Relaxed structures: RhCu3Al8

Biaxial strain was applied to RhCu3Al8 in the (001) plane. Positive strain is tensile. Indices refer to the conventional cell of the ordered crystal (C2). On the tetragonal axes of the simpler crystal in which Cu and Rh aren't told apart, (001) is of the type {101}. The atoms and the rest of the lattice relaxed, so that the only stress is the imposed one.

RhCu3Al8 (C2), -2.4% biaxial strain in the (001) plane, relaxed in LDA (VASP):
{"group": "C2", "cell": {"a": 7.416, "b": 5.829, "c": 8.031, "beta": 102.23}, "sites": [["Al", "4c", 0.0449, 0.2816, 0.7152], ["Al", "4c", 0.0517, 0.7868, 0.2115], ["Al", "4c", 0.2, 0.9697, 0.5404], ["Al", "4c", 0.2009, 0.4648, 0.042], ["Cu", "2b", 0, 0.618, 0.5], ["Cu", "4c", 0.2423, 0.6288, 0.7383], ["Rh", "2a", 0, 0.1186, 0]]}

RhCu3Al8 (C2), -1.2% biaxial strain in the (001) plane, relaxed in LDA (VASP):
{"group": "C2", "cell": {"a": 7.507, "b": 5.901, "c": 7.908, "beta": 102.3}, "sites": [["Al", "4c", 0.0439, 0.2818, 0.7126], ["Al", "4c", 0.0512, 0.7874, 0.2081], ["Al", "4c", 0.2014, 0.9685, 0.5421], ["Al", "4c", 0.2027, 0.464, 0.0434], ["Cu", "2b", 0, 0.6203, 0.5], ["Cu", "4c", 0.2417, 0.6275, 0.7392], ["Rh", "2a", 0, 0.1213, 0]]}

RhCu3Al8 (C2), +1.2% biaxial strain in the (001) plane, relaxed in LDA (VASP):
{"group": "C2", "cell": {"a": 7.69, "b": 6.044, "c": 7.642, "beta": 102.24}, "sites": [["Al", "4c", 0.0425, 0.2826, 0.7057], ["Al", "4c", 0.0488, 0.789, 0.2029], ["Al", "4c", 0.2048, 0.9653, 0.5458], ["Al", "4c", 0.2053, 0.4632, 0.0469], ["Cu", "2b", 0, 0.6245, 0.5], ["Cu", "4c", 0.2413, 0.6248, 0.7408], ["Rh", "2a", 0, 0.1256, 0]]}

RhCu3Al8 (C2), +2.4% biaxial strain in the (001) plane, relaxed in LDA (VASP):
{"group": "C2", "cell": {"a": 7.781, "b": 6.116, "c": 7.519, "beta": 102.21}, "sites": [["Al", "4c", 0.0414, 0.2838, 0.7027], ["Al", "4c", 0.048, 0.7898, 0.2012], ["Al", "4c", 0.2058, 0.9642, 0.5477], ["Al", "4c", 0.2064, 0.462, 0.0485], ["Cu", "2b", 0, 0.6264, 0.5], ["Cu", "4c", 0.2411, 0.6235, 0.7412], ["Rh", "2a", 0, 0.1268, 0]]}

RhCu3Al8 (C2), +2.4% biaxial strain in the (001) plane, other dimensions held, relaxed in LDA (VASP):
{"group": "C2", "cell": {"a": 7.781, "b": 6.116, "c": 7.779, "beta": 102.56}, "sites": [["Al", "4c", 0.0425, 0.282, 0.7083], ["Al", "4c", 0.0486, 0.7901, 0.2021], ["Al", "4c", 0.2047, 0.9654, 0.545], ["Al", "4c", 0.2056, 0.4629, 0.0462], ["Cu", "2b", 0, 0.6234, 0.5], ["Cu", "4c", 0.2412, 0.6251, 0.7403], ["Rh", "2a", 0, 0.1257, 0]]}
